Relaxed structures: BiVO4

In BiVO4, a fraction x of the Bi atoms was replaced by La. Every composition used one cell of 12 atoms with 2 of these sites, and the atoms and the lattice relaxed.

LaBiV2O8 (I-4m2), relaxed in r2SCAN (VASP):
{"group": "I-4m2", "cell": {"a": 7.389, "c": 6.505}, "sites": [["Bi", "2a", 0, 0, 0], ["La", "2c", 0, 0.5, 0.25], ["O", "8i", 0, 0.1776, 0.3298], ["O", "8i", 0, 0.3193, 0.9161], ["V", "2b", 0, 0, 0.5], ["V", "2d", 0, 0.5, 0.75]]}

LaBiV2O8 (I-4m2), relaxed in PBEsol+U (SIESTA):
{"group": "I-4m2", "cell": {"a": 7.399, "c": 6.491}, "sites": [["Bi", "2a", 0, 0, 0], ["La", "2c", 0, 0.5, 0.25], ["O", "8i", 0, 0.1782, 0.3282], ["O", "8i", 0, 0.3203, 0.9193], ["V", "2b", 0, 0, 0.5], ["V", "2d", 0, 0.5, 0.75]]}
